Relaxed structures: AlN

A uniaxial stress strained AlN along [111]. Positive strain is tensile. The atoms and the rest of the lattice relaxed, so that the only stress is the imposed one.

AlN (Fm-3m), -1% uniaxial strain along [111], relaxed in PBEsol (GPAW):
{"group": "R-3m", "cell": {"a": 2.87, "c": 6.953}, "sites": [["Al", "3b", 0, 0, 0.5], ["N", "3a", 0, 0, 0]]}

AlN (Fm-3m), +1% uniaxial strain along [111], relaxed in PBEsol (GPAW):
{"group": "R-3m", "cell": {"a": 2.865, "c": 7.093}, "sites": [["Al", "3b", 0, 0, 0.5], ["N", "3a", 0, 0, 0]]}

AlN (Fm-3m), +2% uniaxial strain along [111], relaxed in PBEsol (GPAW):
{"group": "R-3m", "cell": {"a": 2.863, "c": 7.164}, "sites": [["Al", "3b", 0, 0, 0.5], ["N", "3a", 0, 0, 0]]}

AlN (Fm-3m), +2% uniaxial strain along [111], other dimensions held, relaxed in PBEsol (GPAW):
{"group": "R-3m", "cell": {"a": 2.867, "c": 7.164}, "sites": [["Al", "3b", 0, 0, 0.5], ["N", "3a", 0, 0, 0]]}
